Monoclinic RbNaMgO2 from first principles

The starting structure is a calculated one, made by putting other elements into a structure from the Materials Project or the Crystallography Open Database and relaxing it with the learned potential PET-OMat.

How was it computed?
We optimised the atoms and lattice with plane-wave HSE06 in our DFT code, keeping the symmetry. For comparison we relaxed it with r2SCAN (our DFT code) and the machine-learned potential SevenNet-l3i5.

Computing times, on virtual CPUs of a shared AMD EPYC server
Method | k-points | One run
HSE06 (our DFT code) | 5×5×6 | 59 s on 2 CPUs
HSE06 (VASP) | 3×3×3 | not given
r2SCAN (our DFT code) | 5×5×6 | 63 s on 1 CPU
r2SCAN+D3(BJ) (our DFT code) | 5×5×6 | 28 s on 1 CPU
SevenNet-l3i5 | n/a | under 1 s on 1 CPU
One run is the wall time to compute the 10-atom cell from scratch, at fixed geometry with those k-points, plus any analysis of its bands, orbitals and charges, which differs between methods. Semilocal runs correct the energies, forces and stresses of HSE06 (VASP) for a coarse k-mesh, and a single run's time leaves them out.

What does the calculation predict?
Property | Method and value
Band gap (eV) | HSE06 gives 4.22, r2SCAN gives 3.44
Formation energy (eV/atom) | HSE06 gives −1.753, r2SCAN gives −1.927, SevenNet-l3i5 gives −1.743
Volume per atom (Å³) | HSE06 gives 15.92, r2SCAN gives 15.81, SevenNet-l3i5 gives 16.55
Bulk modulus (GPa) | SevenNet-l3i5 gives 48
Harmonic-mean electron mass (m_e) | r2SCAN gives 0.366
Shear modulus (GPa) | SevenNet-l3i5 gives 19

In HSE06 the gap is direct; the valence edge is mainly O p; the conduction edge is mainly O s, Rb s and Na s. HLE16 in the program VASP disagrees on the harmonic-mean electron mass, giving 0.474 m_e.

What is known of its stability?
At 0 K, PBEsol in our DFT code finds no imaginary vibration at the zone centre.

Where are the atoms?
data_RbNaMgO2
_symmetry_space_group_name_H-M 'C2/c'
_symmetry_Int_Tables_number 15
_cell_length_a 6.782
_cell_length_b 10.104
_cell_length_c 5.512
_cell_angle_alpha 90
_cell_angle_beta 122.56
_cell_angle_gamma 90
loop_
_atom_site_label
_atom_site_fract_x
_atom_site_fract_y
_atom_site_fract_z
O1 0.3285 0.1048 0.3918
Na1 0 0.2305 0.25
Mg1 0 0.5064 0.25
Rb1 0 0.1249 0.75